Relaxed structures: Ga6PAs2Sb3

A uniaxial stress strained Ga6PAs2Sb3 along [001]. Positive strain is tensile. Indices refer to the conventional cell of the ordered crystal (Pm). The atoms and the rest of the lattice relaxed, so that the only stress is the imposed one.

Ga6PAs2Sb3 (Pm), relaxed in r2SCAN+rVV10 (VASP):
{"group": "Pm", "cell": {"a": 5.821, "b": 4.138, "c": 12.436, "beta": 90.04}, "sites": [["As", "1a", 0.7485, 0, 0.1749], ["As", "1b", 0.2513, 0.5, 0.6561], ["Ga", "1a", 0.0127, 0, 0.6503], ["Ga", "1a", 0.9783, 0, 0.3425], ["Ga", "1a", 0.9813, 0, 0.01], ["Ga", "1b", 0.4805, 0.5, 0.8203], ["Ga", "1b", 0.5151, 0.5, 0.1699], ["Ga", "1b", 0.5284, 0.5, 0.5074], ["P", "1a", 0.7522, 0, 0.5022], ["Sb", "1a", 0.7514, 0, 0.8257], ["Sb", "1b", 0.2491, 0.5, 0.0006], ["Sb", "1b", 0.2511, 0.5, 0.3402]]}

Ga6PAs2Sb3 (Pm), -1.5% uniaxial strain along [001], relaxed in PBE (VASP):
{"group": "Pm", "cell": {"a": 5.957, "b": 4.206, "c": 12.452, "beta": 90.04}, "sites": [["As", "1a", 0.7471, 0, 0.1751], ["As", "1b", 0.251, 0.5, 0.6557], ["Ga", "1a", 0.0133, 0, 0.6505], ["Ga", "1a", 0.9797, 0, 0.3428], ["Ga", "1a", 0.9817, 0, 0.0104], ["Ga", "1b", 0.4812, 0.5, 0.82], ["Ga", "1b", 0.5152, 0.5, 0.1695], ["Ga", "1b", 0.5304, 0.5, 0.5069], ["P", "1a", 0.7525, 0, 0.5024], ["Sb", "1a", 0.7502, 0, 0.8261], ["Sb", "1b", 0.2476, 0.5, 0.0004], ["Sb", "1b", 0.2502, 0.5, 0.3401]]}

Ga6PAs2Sb3 (Pm), -0.75% uniaxial strain along [001], relaxed in PBE (VASP):
{"group": "Pm", "cell": {"a": 5.939, "b": 4.205, "c": 12.546, "beta": 90.03}, "sites": [["As", "1a", 0.7477, 0, 0.1751], ["As", "1b", 0.2513, 0.5, 0.6558], ["Ga", "1a", 0.0127, 0, 0.6504], ["Ga", "1a", 0.9791, 0, 0.3429], ["Ga", "1a", 0.9813, 0, 0.0103], ["Ga", "1b", 0.4808, 0.5, 0.82], ["Ga", "1b", 0.5147, 0.5, 0.1696], ["Ga", "1b", 0.5298, 0.5, 0.507], ["P", "1a", 0.7527, 0, 0.5023], ["Sb", "1a", 0.7508, 0, 0.8261], ["Sb", "1b", 0.2483, 0.5, 0.0003], ["Sb", "1b", 0.2507, 0.5, 0.3402]]}

Ga6PAs2Sb3 (Pm), +0.75% uniaxial strain along [001], relaxed in PBE (VASP):
{"group": "Pm", "cell": {"a": 5.901, "b": 4.204, "c": 12.736, "beta": 90.03}, "sites": [["As", "1a", 0.7489, 0, 0.1751], ["As", "1b", 0.252, 0.5, 0.6561], ["Ga", "1a", 0.0115, 0, 0.6502], ["Ga", "1a", 0.9781, 0, 0.343], ["Ga", "1a", 0.9806, 0, 0.0103], ["Ga", "1b", 0.4799, 0.5, 0.8199], ["Ga", "1b", 0.5136, 0.5, 0.1698], ["Ga", "1b", 0.5286, 0.5, 0.5071], ["P", "1a", 0.7531, 0, 0.5021], ["Sb", "1a", 0.7522, 0, 0.8261], ["Sb", "1b", 0.2499, 0.5, 0.0002], ["Sb", "1b", 0.2516, 0.5, 0.3402]]}

Ga6PAs2Sb3 (Pm), +1.5% uniaxial strain along [001], relaxed in PBE (VASP):
{"group": "Pm", "cell": {"a": 5.882, "b": 4.203, "c": 12.831, "beta": 90.03}, "sites": [["As", "1a", 0.7494, 0, 0.1751], ["As", "1b", 0.2523, 0.5, 0.6562], ["Ga", "1a", 0.0109, 0, 0.6501], ["Ga", "1a", 0.9776, 0, 0.343], ["Ga", "1a", 0.9802, 0, 0.0103], ["Ga", "1b", 0.4795, 0.5, 0.8198], ["Ga", "1b", 0.5131, 0.5, 0.1698], ["Ga", "1b", 0.528, 0.5, 0.5071], ["P", "1a", 0.7533, 0, 0.502], ["Sb", "1a", 0.7528, 0, 0.8261], ["Sb", "1b", 0.2507, 0.5, 0.0001], ["Sb", "1b", 0.2521, 0.5, 0.3402]]}

Ga6PAs2Sb3 (Pm), +1.5% uniaxial strain along [001], relaxed in r2SCAN+rVV10 (VASP):
{"group": "Pm", "cell": {"a": 5.782, "b": 4.138, "c": 12.621, "beta": 90.02}, "sites": [["As", "1a", 0.749, 0, 0.1752], ["As", "1b", 0.252, 0.5, 0.6561], ["Ga", "1a", 0.0115, 0, 0.6505], ["Ga", "1a", 0.9778, 0, 0.3425], ["Ga", "1a", 0.9802, 0, 0.0106], ["Ga", "1b", 0.4794, 0.5, 0.8197], ["Ga", "1b", 0.5132, 0.5, 0.1695], ["Ga", "1b", 0.5281, 0.5, 0.5073], ["P", "1a", 0.7534, 0, 0.5021], ["Sb", "1a", 0.7526, 0, 0.8261], ["Sb", "1b", 0.2503, 0.5, 0.0001], ["Sb", "1b", 0.2525, 0.5, 0.3402]]}

Ga6PAs2Sb3 (Pm), +1.5% uniaxial strain along [001], other dimensions held, relaxed in PBE (VASP):
{"group": "Pm", "cell": {"a": 5.92, "b": 4.204, "c": 12.831, "beta": 90.03}, "sites": [["As", "1a", 0.7494, 0, 0.1751], ["As", "1b", 0.2525, 0.5, 0.6562], ["Ga", "1a", 0.0109, 0, 0.6501], ["Ga", "1a", 0.9778, 0, 0.343], ["Ga", "1a", 0.9803, 0, 0.0102], ["Ga", "1b", 0.4795, 0.5, 0.82], ["Ga", "1b", 0.5131, 0.5, 0.1699], ["Ga", "1b", 0.5279, 0.5, 0.507], ["P", "1a", 0.7536, 0, 0.502], ["Sb", "1a", 0.7525, 0, 0.8261], ["Sb", "1b", 0.2504, 0.5, 0.0002], ["Sb", "1b", 0.2521, 0.5, 0.3402]]}
